Relaxed structures: Y8Hf8Zn15Cd

A second Cd atom was put on Zn sites at different distances from the first, in Cd-doped YHfZn2. All runs used one cell of 32 atoms, in which the atoms and the lattice relaxed.

Y8Hf8Zn15Cd (I4mm), relaxed in r2SCAN:
{"group": "I4mm", "cell": {"a": 9.635, "c": 13.856}, "sites": [["Cd", "2a", 0, 0, 0.1358], ["Hf", "8d", 0, 0.2493, 0.7491], ["Hf", "8d", 0, 0.2561, 0.2532], ["Y", "8d", 0, 0.2474, 0.5012], ["Y", "8d", 0, 0.256, 0.997], ["Zn", "2a", 0, 0, 0.3582], ["Zn", "2a", 0, 0, 0.6402], ["Zn", "2a", 0, 0, 0.8614], ["Zn", "4b", 0, 0.5, 0.1384], ["Zn", "4b", 0, 0.5, 0.362], ["Zn", "8c", 0.2474, 0.2474, 0.1397], ["Zn", "8c", 0.2496, 0.2496, 0.8606]]}

Y8Hf8Zn15Cd (I4mm), relaxed in PBEsol:
{"group": "I4mm", "cell": {"a": 9.568, "c": 13.673}, "sites": [["Cd", "2a", 0, 0, 0.1359], ["Hf", "8d", 0, 0.2494, 0.7491], ["Hf", "8d", 0, 0.2564, 0.2533], ["Y", "8d", 0, 0.2475, 0.5012], ["Y", "8d", 0, 0.256, 0.997], ["Zn", "2a", 0, 0, 0.3582], ["Zn", "2a", 0, 0, 0.6401], ["Zn", "2a", 0, 0, 0.8616], ["Zn", "4b", 0, 0.5, 0.1378], ["Zn", "4b", 0, 0.5, 0.3626], ["Zn", "8c", 0.2474, 0.2474, 0.1393], ["Zn", "8c", 0.2497, 0.2497, 0.861]]}

Y4Hf4Zn7Cd (I4/mmm), close pair, relaxed in r2SCAN:
{"group": "I4/mmm", "cell": {"a": 9.669, "c": 13.907}, "sites": [["Cd", "4e", 0, 0, 0.1118], ["Hf", "8i", 0, 0.263, 0], ["Hf", "8j", 0, 0.2487, 0.5], ["Y", "16n", 0, 0.2529, 0.2543], ["Zn", "4e", 0, 0, 0.3897], ["Zn", "8g", 0, 0.5, 0.1137], ["Zn", "16m", 0.2476, 0.2476, 0.1103]]}

Y4Hf4Zn7Cd (I4/mmm), close pair, relaxed in PBEsol:
{"group": "I4/mmm", "cell": {"a": 9.599, "c": 13.723}, "sites": [["Cd", "4e", 0, 0, 0.1115], ["Hf", "8i", 0, 0.2634, 0], ["Hf", "8j", 0, 0.2491, 0.5], ["Y", "16n", 0, 0.2528, 0.2544], ["Zn", "4e", 0, 0, 0.3898], ["Zn", "8g", 0, 0.5, 0.1147], ["Zn", "16m", 0.2476, 0.2476, 0.1107]]}

Y4Hf4Zn7Cd (I4/mmm), middle pair, relaxed in r2SCAN:
{"group": "I4/mmm", "cell": {"a": 9.671, "c": 13.891}, "sites": [["Cd", "4e", 0, 0, 0.1341], ["Hf", "16n", 0, 0.2548, 0.254], ["Y", "8i", 0, 0.2624, 0], ["Y", "8j", 0, 0.2451, 0.5], ["Zn", "4e", 0, 0, 0.3575], ["Zn", "8g", 0, 0.5, 0.138], ["Zn", "16m", 0.2469, 0.2469, 0.1397]]}

Y4Hf4Zn7Cd (I4/mmm), middle pair, relaxed in PBEsol:
{"group": "I4/mmm", "cell": {"a": 9.603, "c": 13.705}, "sites": [["Cd", "4e", 0, 0, 0.1343], ["Hf", "16n", 0, 0.2551, 0.2542], ["Y", "8i", 0, 0.2624, 0], ["Y", "8j", 0, 0.2452, 0.5], ["Zn", "4e", 0, 0, 0.3574], ["Zn", "8g", 0, 0.5, 0.1372], ["Zn", "16m", 0.247, 0.247, 0.1393]]}

Y4Hf4Zn7Cd (C2/m), far pair, relaxed in r2SCAN:
{"group": "C2/m", "cell": {"a": 13.653, "b": 13.696, "c": 9.74, "beta": 134.46}, "sites": [["Cd", "4i", 0.2386, 0.5, 0.728], ["Hf", "4h", 0, 0.1244, 0.5], ["Hf", "4h", 0, 0.3676, 0.5], ["Hf", "8j", 0.2491, 0.3725, 0.492], ["Y", "4g", 0, 0.1311, 0], ["Y", "4g", 0, 0.3778, 0], ["Y", "8j", 0.2498, 0.3731, 0.0081], ["Zn", "4i", 0.0142, 0.5, 0.2847], ["Zn", "4i", 0.0166, 0, 0.2782], ["Zn", "4i", 0.2342, 0, 0.7192], ["Zn", "8j", 0.0137, 0.2494, 0.2765], ["Zn", "8j", 0.2374, 0.2525, 0.7236]]}

Y4Hf4Zn7Cd (C2/m), far pair, relaxed in PBEsol:
{"group": "C2/m", "cell": {"a": 13.55, "b": 13.608, "c": 9.637, "beta": 134.63}, "sites": [["Cd", "4i", 0.2383, 0.5, 0.2278], ["Hf", "4g", 0, 0.1246, 0], ["Hf", "4g", 0, 0.3672, 0], ["Hf", "8j", 0.249, 0.3724, 0.9918], ["Y", "4h", 0, 0.131, 0.5], ["Y", "4h", 0, 0.3778, 0.5], ["Y", "8j", 0.2498, 0.373, 0.5082], ["Zn", "4i", 0.0141, 0.5, 0.7847], ["Zn", "4i", 0.0163, 0, 0.7778], ["Zn", "4i", 0.2343, 0, 0.2195], ["Zn", "8j", 0.0132, 0.2493, 0.7752], ["Zn", "8j", 0.2382, 0.2524, 0.225]]}
